HfZrSSe3 (Cm)

The starting structure is that of HfSe2 (P-3m1), with 1/4 of the Se replaced by S and 1/2 of the Hf replaced by Zr in one ordered arrangement.

We optimised the atoms and lattice with plane-wave r2SCAN+D3(BJ) in VASP, keeping the symmetry. We then ran the hybrid HSE06@PBE (GPAW) on the result. For comparison we relaxed it with rev-vdW-DF2 (Quantum ESPRESSO).

Computing times, on virtual CPUs of a shared Intel Xeon server
Method | k-points | One run
r2SCAN+D3(BJ) (VASP) | 7×4×7 | not given
r2SCAN+D3(BJ) (GPAW) | 7×4×7 | 6.2 min on 8 CPUs
rev-vdW-DF2 (Quantum ESPRESSO) | 7×4×7 | not given
GLLB-SC (GPAW) | 7×4×7 | 4.6 min on 2 CPUs
r2SCAN+rVV10 (VASP) | 7×4×7 | not given
HSE06@PBE (GPAW) | 4×3×4 | 6.8 min on 2 CPUs
One run is the wall time to compute the 6-atom cell from scratch, at fixed geometry with those k-points, plus any analysis of its bands, orbitals and charges, which differs between methods.

The formation energy's elemental references include the S8 molecule.

The crystal is monoclinic (Cm). Its primitive cell in POSCAR format:
HfZrSSe3
1.0
0 3.7336 0
-2.9306 0 5.7624
6.9248 -1.8668 -0.1013
S Se Zr Hf
1 3 1 1
Direct
0.6152 0.2772 0.2305
0.3742 0.7083 0.7483
0.8731 0.2056 0.7461
0.1313 0.8019 0.2625
0.5033 0.5011 0.0065
0.003 0.0059 0.006

Hf has 2 S at 2.54 and 4 Se at 2.66 to 2.68 Å; Zr has 1 S at 2.57 and 5 Se at 2.68 to 2.69 Å.

At 0 K, the machine-learned potential PET-OMat-S+D3(BJ) finds no imaginary vibration in a supercell of 24 atoms.

Band gap (eV): r2SCAN+D3(BJ) gives 0.76, HSE06@PBE gives 1.27, rev-vdW-DF2 gives 0.35
Formation energy (eV/atom): r2SCAN+D3(BJ) gives −1.647, rev-vdW-DF2 gives −1.458
Volume per atom (Å³): r2SCAN+D3(BJ) gives 24.65, rev-vdW-DF2 gives 24.56
Harmonic-mean hole mass (m_e): r2SCAN+D3(BJ) gives 0.30

In r2SCAN+D3(BJ) the gap is nearly direct; the valence edge is mainly Se p; the conduction edge is mainly Zr d and Hf d.